Relaxed structures: CoNbO4

In CoNbO4 at 15 GPa, every Co atom was replaced by Mn, Ga or In. Each began in the structure of CoNbO4, and the atoms and the lattice relaxed at 15 GPa within its symmetry.

MnNbO4 (Cmmm), at 15 GPa, spin-polarized, relaxed in PBEsol (VASP):
{"group": "Cmmm", "cell": {"a": 6.35, "b": 6.445, "c": 2.883}, "sites": [["Mn", "2c", 0, 0.5, 0.5], ["Nb", "2a", 0, 0, 0], ["O", "4g", 0.1909, 0.5, 0], ["O", "4j", 0, 0.2099, 0.5]]}

GaNbO4 (Cmmm), at 15 GPa, relaxed in PBEsol (VASP):
{"group": "Cmmm", "cell": {"a": 6.353, "b": 6.464, "c": 2.982}, "sites": [["Ga", "2c", 0, 0.5, 0.5], ["Nb", "2a", 0, 0, 0], ["O", "4g", 0.1962, 0.5, 0], ["O", "4j", 0, 0.1976, 0.5]]}

InNbO4 (Cmmm), at 15 GPa, relaxed in PBEsol (VASP):
{"group": "Cmmm", "cell": {"a": 6.618, "b": 6.733, "c": 3.096}, "sites": [["In", "2c", 0, 0.5, 0.5], ["Nb", "2a", 0, 0, 0], ["O", "4g", 0.2106, 0.5, 0], ["O", "4j", 0, 0.185, 0.5]]}
